Relaxed structures: V4CuAgGa2

In V4CuAgGa2, every V atom was replaced by Mn, Ta or W. Each began in the structure of V4CuAgGa2, and the atoms and the lattice relaxed within its symmetry.

Mn4CuAgGa2 (started in Pm), relaxed in PBEsol:
{"group": "Pmm2", "cell": {"a": 3.754, "b": 3.763, "c": 7.05}, "sites": [["Ag", "1b", 0, 0.5, 0.3785], ["Cu", "1a", 0, 0, 0.6466], ["Ga", "1c", 0.5, 0, 0.3322], ["Ga", "1d", 0.5, 0.5, 0.6635], ["Mn", "1a", 0, 0, 0.0848], ["Mn", "1b", 0, 0.5, 0.9036], ["Mn", "1c", 0.5, 0, 0.9066], ["Mn", "1d", 0.5, 0.5, 0.0842]]}

Ta4CuAgGa2 (Pm), relaxed in PBEsol:
{"group": "Pm", "cell": {"a": 4.342, "b": 3.461, "c": 8.674, "beta": 92.96}, "sites": [["Ag", "1b", 0.5522, 0.5, 0.3895], ["Cu", "1a", 0.4338, 0, 0.6249], ["Ga", "1a", 0.055, 0, 0.3799], ["Ga", "1b", 0.9624, 0.5, 0.6223], ["Ta", "1a", 0.5126, 0, 0.126], ["Ta", "1a", 0.9848, 0, 0.8673], ["Ta", "1b", 0.0132, 0.5, 0.1275], ["Ta", "1b", 0.4861, 0.5, 0.8625]]}

Ta4CuAgGa2 (Pm), relaxed in HSE06:
{"group": "Pm", "cell": {"a": 4.344, "b": 3.52, "c": 8.728, "beta": 92.15}, "sites": [["Ag", "1b", 0.5403, 0.5, 0.3898], ["Cu", "1a", 0.4484, 0, 0.625], ["Ga", "1a", 0.0411, 0, 0.38], ["Ga", "1b", 0.9722, 0.5, 0.6212], ["Ta", "1a", 0.509, 0, 0.1256], ["Ta", "1a", 0.9892, 0, 0.8671], ["Ta", "1b", 0.0097, 0.5, 0.1274], ["Ta", "1b", 0.4901, 0.5, 0.864]]}

W4CuAgGa2 (Pm), relaxed in PBEsol:
{"group": "Pm", "cell": {"a": 4.411, "b": 3.098, "c": 8.954, "beta": 91.15}, "sites": [["Ag", "1a", 0.6016, 0, 0.608], ["Cu", "1b", 0.3883, 0.5, 0.3765], ["Ga", "1a", 0.9183, 0, 0.3679], ["Ga", "1b", 0.1, 0.5, 0.6305], ["W", "1a", 0.5058, 0, 0.131], ["W", "1a", 0.9891, 0, 0.8791], ["W", "1b", 0.0071, 0.5, 0.1274], ["W", "1b", 0.4897, 0.5, 0.8796]]}

W4CuAgGa2 (Pm), relaxed in HSE06:
{"group": "Pm", "cell": {"a": 4.384, "b": 3.163, "c": 8.991, "beta": 91.54}, "sites": [["Ag", "1b", 0.5849, 0.5, 0.3911], ["Cu", "1a", 0.4162, 0, 0.6277], ["Ga", "1a", 0.0819, 0, 0.3627], ["Ga", "1b", 0.9365, 0.5, 0.6361], ["W", "1a", 0.5014, 0, 0.1175], ["W", "1a", 0.9904, 0, 0.8741], ["W", "1b", 0.4892, 0.5, 0.8723], ["W", "1b", 0.9996, 0.5, 0.1185]]}

Mn4CuAgGa2 (Pm), held on the lattice of V4CuAgGa2, spin-polarized, relaxed in r2SCAN:
{"group": "Pm", "cell": {"a": 4.159, "b": 3.124, "c": 8.612, "beta": 93.58}, "sites": [["Ag", "1b", 0.5664, 0.5, 0.3794], ["Cu", "1a", 0.4282, 0, 0.6275], ["Ga", "1a", 0.0645, 0, 0.3679], ["Ga", "1b", 0.9422, 0.5, 0.6431], ["Mn", "1a", 0.5156, 0, 0.11], ["Mn", "1a", 0.9839, 0, 0.8833], ["Mn", "1b", 0.0176, 0.5, 0.1242], ["Mn", "1b", 0.4817, 0.5, 0.8647]]}

Mn4CuAgGa2 (Pm), held on the lattice of V4CuAgGa2, spin-polarized, relaxed in PBEsol (doubtful):
{"group": "Pm", "cell": {"a": 4.141, "b": 3.098, "c": 8.567, "beta": 93.59}, "sites": [["Ag", "1b", 0.5384, 0.5, 0.3949], ["Cu", "1a", 0.4523, 0, 0.655], ["Ga", "1a", 0.0323, 0, 0.3247], ["Ga", "1b", 0.9572, 0.5, 0.6567], ["Mn", "1a", 0.5143, 0, 0.1052], ["Mn", "1a", 0.9974, 0, 0.8884], ["Mn", "1b", 0.0134, 0.5, 0.0854], ["Mn", "1b", 0.4947, 0.5, 0.8896]]}

Mn4CuAgGa2 (Pm), held on the lattice of V4CuAgGa2, spin-polarized, relaxed in HSE06:
{"group": "Pm", "cell": {"a": 4.086, "b": 3.154, "c": 8.669, "beta": 92.34}, "sites": [["Ag", "1b", 0.5433, 0.5, 0.3746], ["Cu", "1a", 0.4513, 0, 0.6207], ["Ga", "1a", 0.0419, 0, 0.3821], ["Ga", "1b", 0.9587, 0.5, 0.6388], ["Mn", "1a", 0.5111, 0, 0.1074], ["Mn", "1a", 0.9912, 0, 0.8865], ["Mn", "1b", 0.0144, 0.5, 0.1359], ["Mn", "1b", 0.4881, 0.5, 0.8539]]}
